Relaxed structures: Pd

The outermost plane of Pd on both faces of a (311) film of Pd was replaced by Fe, Co or Cu. The film has 9 atoms in its cell. They relaxed, at the in-plane lattice that an earlier step gave it.

A (311) film of Pd, about 10 Å thick, relaxed in PBEsol (Quantum ESPRESSO):
9
Lattice="2.7389 0 0 -1.3694 4.5419 0 0 0 22.3516" pbc="T T F"
Pd 0 2.457 6.585
Pd 1.369 0.366 7.611
Pd 1.369 2.876 8.86
Pd 0 0.813 9.999
Pd 0 3.303 11.176
Pd 1.369 1.252 12.352
Pd 1.369 3.73 13.492
Pd 0 1.698 14.741
Pd 0 4.149 15.766

A (311) film of Pd, about 10 Å thick, relaxed in PBE (CP2K):
9
Lattice="2.7389 0 0 -1.3694 4.5419 0 0 0 22.3516" pbc="T T F"
Pd 0 2.555 6.36
Pd 1.369 0.449 7.462
Pd 1.369 2.928 8.74
Pd 0 0.843 9.949
Pd 0 3.303 11.176
Pd 1.369 1.221 12.402
Pd 1.369 3.679 13.612
Pd 0 1.615 14.89
Pd 0 4.052 15.991

A (311) film of Pd, about 10 Å thick, with Fe for the outermost Pd, spin-polarized, relaxed in PBEsol (Quantum ESPRESSO):
9
Lattice="2.7389 0 0 -1.3694 4.5419 0 0 0 22.1279" pbc="T T F"
Fe 0 2.442 6.678
Pd 1.369 0.394 7.396
Pd 1.369 2.905 8.707
Pd 0 0.825 9.871
Pd 0 3.303 11.064
Pd 1.369 1.24 12.257
Pd 1.369 3.702 13.421
Pd 0 1.67 14.732
Fe 0 4.164 15.45

A (311) film of Pd, about 10 Å thick, with Co for the outermost Pd, spin-polarized, relaxed in PBEsol (Quantum ESPRESSO):
9
Lattice="2.7389 0 0 -1.3694 4.5419 0 0 0 22.1279" pbc="T T F"
Co 0 2.425 6.73
Pd 1.369 0.394 7.396
Pd 1.369 2.911 8.716
Pd 0 0.826 9.869
Pd 0 3.303 11.064
Pd 1.369 1.239 12.259
Pd 1.369 3.695 13.412
Pd 0 1.67 14.732
Co 0 4.181 15.398

A (311) film of Pd, about 10 Å thick, with Cu for the outermost Pd, relaxed in PBEsol (Quantum ESPRESSO):
9
Lattice="2.7389 0 0 -1.3694 4.5419 0 0 0 22.1279" pbc="T T F"
Cu 0 2.398 6.661
Pd 1.369 0.365 7.476
Pd 1.369 2.879 8.733
Pd 0 0.812 9.876
Pd 0 3.303 11.064
Pd 1.369 1.252 12.252
Pd 1.369 3.727 13.395
Pd 0 1.7 14.651
Cu 0 4.209 15.467

A (311) film of Pd, about 10 Å thick, with Cu for the outermost Pd, relaxed in PBE (CP2K):
9
Lattice="2.7389 0 0 -1.3694 4.5419 0 0 0 22.1279" pbc="T T F"
Cu 0 2.503 6.457
Pd 1.369 0.447 7.324
Pd 1.369 2.932 8.625
Pd 0 0.842 9.826
Pd 0 3.303 11.064
Pd 1.369 1.223 12.302
Pd 1.369 3.674 13.503
Pd 0 1.618 14.804
Cu 0 4.103 15.671
